Relaxed structures: Au3Ag4Sn2

Films of Au3Ag4Sn2 were cut with (001) or (100) faces. Each has the bulk's composition, and bare surfaces. Indices refer to the conventional cell of the ordered crystal (C2/m). The in-plane lattice was held at the bulk's, and all atoms relaxed.

The (001) surface of Au3Ag4Sn2 (C2/m), 16.7 Å film, relaxed in r2SCAN:
18
Lattice="4.1794 0 0 -2.0897 4.7996 0 0 0 28.7618" pbc="T T F"
Au 2.09 0.079 6.801
Ag 0 1.884 7.337
Sn 2.09 3.728 8.109
Ag 2.09 1.12 9.424
Au 0 3.082 10.199
Ag 0 0.162 11.063
Sn 2.09 2.179 12.116
Ag 0 4.176 13
Au 0 1.254 13.898
Au 2.09 3.248 14.863
Ag 2.09 0.326 15.762
Sn 0 2.323 16.646
Ag 2.09 4.34 17.698
Au 2.09 1.42 18.563
Ag 0 3.382 19.338
Sn 0 0.774 20.653
Ag 2.09 2.618 21.425
Au 0 4.423 21.961

The (001) surface of Au3Ag4Sn2 (C2/m), 16.7 Å film, relaxed in PBEsol:
18
Lattice="4.1351 0 0 -2.0676 4.7284 0 0 0 28.7618" pbc="T T F"
Au 2.068 0.134 6.847
Ag 0 1.9 7.413
Sn 2.068 3.704 8.162
Ag 2.068 1.123 9.462
Au 0 3.057 10.224
Ag 0 0.173 11.097
Sn 2.068 2.15 12.125
Ag 0 4.112 13.01
Au 0 1.239 13.913
Au 2.068 3.196 14.849
Ag 2.068 0.323 15.752
Sn 0 2.285 16.637
Ag 2.068 4.262 17.665
Au 2.068 1.378 18.538
Ag 0 3.312 19.3
Sn 0 0.731 20.6
Ag 2.068 2.535 21.349
Au 0 4.301 21.915

The (100) surface of Au3Ag4Sn2 (C2/m), 8.9 Å film, relaxed in r2SCAN:
18
Lattice="8.9671 0 0 0 4.1794 0 0 0 20.4237" pbc="T T F"
Sn 3.326 0 6.212
Ag 0.078 0 6.586
Au 6.098 0 6.767
Au 1.83 2.09 7.353
Ag 7.675 2.09 7.853
Ag 4.649 2.09 8.017
Ag 3.083 0 9.323
Sn 0.269 0 9.451
Au 6.064 0 9.665
Au 7.841 2.09 10.758
Sn 4.668 2.09 10.973
Ag 1.854 2.09 11.101
Ag 0.288 0 12.407
Ag 6.23 0 12.57
Au 3.107 0 13.071
Au 7.807 2.09 13.656
Ag 4.859 2.09 13.838
Sn 1.612 2.09 14.211

The (100) surface of Au3Ag4Sn2 (C2/m), 8.9 Å film, relaxed in PBEsol:
18
Lattice="8.8696 0 0 0 4.1351 0 0 0 20.4237" pbc="T T F"
Sn 3.303 0 6.364
Ag 0.129 0 6.618
Au 6.087 0 6.778
Au 1.794 2.068 7.596
Ag 7.618 2.068 7.885
Ag 4.649 2.068 8.057
Sn 0.267 0 9.448
Ag 3.099 0 9.396
Au 6.058 0 9.631
Au 7.695 2.068 10.793
Ag 1.784 2.068 11.027
Sn 4.617 2.068 10.976
Ag 0.234 0 12.367
Ag 6.135 0 12.539
Au 3.089 0 12.828
Au 7.667 2.068 13.646
Ag 4.755 2.068 13.806
Sn 1.581 2.068 14.06
